Computed properties of NiCoN2Cl2 (Amm2)

This crystal was modelled from NiZnN2Cl2 (Amm2; itself made from CuO2 by substitution) by replacing Zn by Co.

VASP relaxed the cell in rev-vdW-DF2, with PBE PAW potentials (N, Cl, Co, Ni), a 520 eV cutoff, Gaussian smearing of 0.1 eV. That geometry also served for r2SCAN (VASP).

Computing times, on virtual CPUs of a shared server
Method | k-points | One run
rev-vdW-DF2 (VASP) | 11×11×11 | 4.3 min on 16 CPUs
r2SCAN (VASP) | 11×11×11 | 19 min on 16 CPUs
One run is the wall time to compute the 6-atom cell from scratch, at fixed geometry with those k-points, plus any analysis of its bands, orbitals and charges, which differs between methods.

A machine-learned potential finds that this structure, once disturbed, distorts and gains at least 162 meV per atom. The density of states is a broadened average over interpolated bands, and can be 20% or more from the value at the Fermi level itself. Bulk NiCoN2Cl2 was computed with parallel spins. At its relaxed geometry under rev-vdW-DF2, one antiparallel start ends about 30 meV per magnetic atom lower, so the moment, gap and stability given are not the ground state's.

The crystal is orthorhombic (Amm2). Its primitive cell in POSCAR format:
NiCoN2Cl2
1.0
3.4867 0 0
0 1.5561 7.6926
0 -1.5561 7.6926
N Cl Ni Co
2 2 1 1
Direct
0 0.5687 0.5687
0.5 0.1903 0.1903
0.5 0.5084 0.5084
0 0.8406 0.8406
0 0.1452 0.1452
0.5 0.7468 0.7468

In rev-vdW-DF2 it is unstable against its elements.

Method | Formation energy (eV/atom) | Spin moment per atom (μB) | Volume per atom (Å³) | Density of states at E_F (states/eV per atom)
rev-vdW-DF2 | 0.219 | 0.10 | 13.91 | 0.53
r2SCAN | n/a | 0.22 | n/a | 0.51

It has no band gap in rev-vdW-DF2, and the states at the Fermi level are mainly Co d and Ni d.